Crystal record: SnPBr (P3m1)

The starting structure is that of SnSe2 (P-3m1), with Se replaced by equal parts of P and Br in one ordered arrangement.

Method
We optimised the atoms and lattice with plane-wave PBE+D3(BJ) in GPAW, keeping the symmetry. We then ran the hybrid HSE06@PBE (GPAW) and r2SCAN+D3(BJ) (VASP) on the result.

Computing times, on virtual CPUs of a shared server
Method | k-points | One run
PBE+D3(BJ) (GPAW) | 11×11×6 | 66 s on 2 CPUs
r2SCAN+D3(BJ) (VASP) | 11×11×6 | not given
HSE06@PBE (GPAW) | 6×6×4 | 2.6 min on 2 CPUs
One run is the wall time to compute the 3-atom cell from scratch, at fixed geometry with those k-points, plus any analysis of its bands, orbitals and charges, which differs between methods.

A machine-learned potential finds that this structure, once disturbed, distorts and gains at least 74 meV per atom. The HSE06@PBE k-mesh misses a band edge, which was reached by a step of 0.33 eV along the PBE+D3(BJ) bands. The formation energy's elemental references include the Br2 molecule and orthorhombic P. In PBE+D3(BJ), the conduction edge lies off the points of symmetry and was only roughly located, which at times puts the electron mass 10% or more off. In PBE+D3(BJ), the valence edge lies off the points of symmetry and was only roughly located, which at times puts the hole mass 10% or more off.

Properties
Band gap (eV): PBE+D3(BJ) gives 0.44, HSE06@PBE gives 0.93, r2SCAN+D3(BJ) gives 0.67
Formation energy (eV/atom): PBE+D3(BJ) gives −0.267
Volume per atom (Å³): PBE+D3(BJ) gives 26.22
Harmonic-mean electron mass (m_e): PBE+D3(BJ) gives 0.355, r2SCAN+D3(BJ) gives 0.366
Harmonic-mean hole mass (m_e): PBE+D3(BJ) gives 0.48, r2SCAN+D3(BJ) gives 0.50

In PBE+D3(BJ) the gap is indirect; the valence edge is mainly Br p and P p.

Structure
data_SnPBr
_symmetry_space_group_name_H-M 'P3m1'
_symmetry_Int_Tables_number 156
_cell_length_a 3.887
_cell_length_b 3.887
_cell_length_c 6.011
_cell_angle_alpha 90
_cell_angle_beta 90
_cell_angle_gamma 120
loop_
_atom_site_label
_atom_site_fract_x
_atom_site_fract_y
_atom_site_fract_z
P1 0 0 0.7576
Br1 0.6667 0.3333 0.2895
Sn1 0.3333 0.6667 0.953

Sn has 3 Br at 3.02 and 3 P at 2.53 Å.